Crystal record: Hf3ZrMo2N6 (P-6m2)

This crystal was modelled from Hf3ZrNb2N6 (P-6m2; itself made from HfN by substitution) by replacing Nb by Mo.

Method
We optimised the atoms and lattice with plane-wave r2SCAN in our DFT code, keeping the symmetry. We then ran the hybrid HSE06 (our DFT code) on the result. For comparison we relaxed it with PBEsol (our DFT code).

Computing times, on virtual CPUs of a shared AMD EPYC server
Method | k-points | One run
r2SCAN (our DFT code) | 12×12×2 | 98 s on 1 CPU
PBEsol (our DFT code) | 12×12×2 | 50 s on 1 CPU
MS-PBEl (VASP) | 12×12×2 | not given
SCAN (GPAW) | 12×12×2 | not given
HSE06 (our DFT code) | 11×11×2 | 52 s on 6 CPUs
One run is the wall time to compute the 12-atom cell from scratch, at fixed geometry with those k-points, plus any analysis of its bands, orbitals and charges, which differs between methods.

HSE06 tends to make a metal's bands too wide and its moments too large, so a GGA is often nearer to measurement. The density of states is a broadened average over interpolated bands, and can be 20% or more from the value at the Fermi level itself.

Properties
Property | Method and value
Formation energy (eV/atom) | r2SCAN gives −1.243, PBEsol gives −1.270
Volume per atom (Å³) | r2SCAN gives 11.12, PBEsol gives 10.90
Bulk modulus (GPa) | PBEsol gives 296
Density of states within 0.4 eV of E_F (states/eV per atom) | r2SCAN gives 0.50, HSE06 gives 0.39, PBEsol gives 0.52
Shear modulus (GPa) | PBEsol gives 113
Debye temperature from elasticity (K) | PBEsol gives 473

It has no band gap in r2SCAN, and the states at the Fermi level are mainly Mo d and Hf d. It has none in HSE06 either.

Stability
At 0 K, r2SCAN finds no imaginary vibration in a supercell of 600 atoms, though the machine-learned potential MACE-MPA-0 finds it unstable, with imaginary vibration in a supercell of 48 atoms (down to 84i cm⁻¹).

Structure
The crystal is hexagonal (P-6m2). Its primitive cell in POSCAR format:
Hf3ZrMo2N6
1.0
3.0482 0 0
-1.5241 2.6398 0
0 0 16.577
N Zr Mo Hf
6 1 2 3
Direct
0 0 0.9177
0 0 0.0823
0 0 0.253
0 0 0.4089
0 0 0.5911
0 0 0.747
0.6667 0.3333 0.5
0.3333 0.6667 0.3331
0.3333 0.6667 0.6669
0.6667 0.3333 0.1652
0.3333 0.6667 0
0.6667 0.3333 0.8348